Relaxed structures: Ta2CrFe3

In Ta2CrFe3, a fraction x of the Fe atoms was replaced by Ru. Every composition used one cell of 6 atoms with 3 of these sites, and the atoms and the lattice relaxed.

Ta2CrFe3 (R-3m), spin-polarized, relaxed in PBEsol (GPAW):
{"group": "R-3m", "cell": {"a": 4.811, "c": 11.38}, "sites": [["Cr", "3a", 0, 0, 0], ["Fe", "9d", 0, 0.5, 0.5], ["Ta", "6c", 0, 0, 0.3738]]}

Ta2CrFe2Ru (C2/m), spin-polarized, relaxed in PBEsol (GPAW):
{"group": "C2/m", "cell": {"a": 8.173, "b": 4.845, "c": 4.827, "beta": 122.93}, "sites": [["Cr", "2a", 0, 0, 0], ["Fe", "4e", 0.25, 0.25, 0], ["Ru", "2c", 0, 0, 0.5], ["Ta", "4i", 0.1229, 0.5, 0.3662]]}

Ta2CrFe2Ru (C2/m), spin-polarized, relaxed in r2SCAN (VASP) (doubtful):
{"group": "C2/m", "cell": {"a": 8.593, "b": 4.866, "c": 4.928, "beta": 124.48}, "sites": [["Cr", "2a", 0, 0, 0], ["Fe", "4e", 0.25, 0.25, 0], ["Ru", "2c", 0, 0, 0.5], ["Ta", "4i", 0.1226, 0.5, 0.3705]]}

Ta2CrRu3 (R-3m), unstable to distortion according to a learned potential, relaxed in r2SCAN (VASP):
{"group": "R-3m", "cell": {"a": 5.145, "c": 11.686}, "sites": [["Cr", "3a", 0, 0, 0], ["Ru", "9d", 0, 0.5, 0.5], ["Ta", "6c", 0, 0, 0.3741]]}
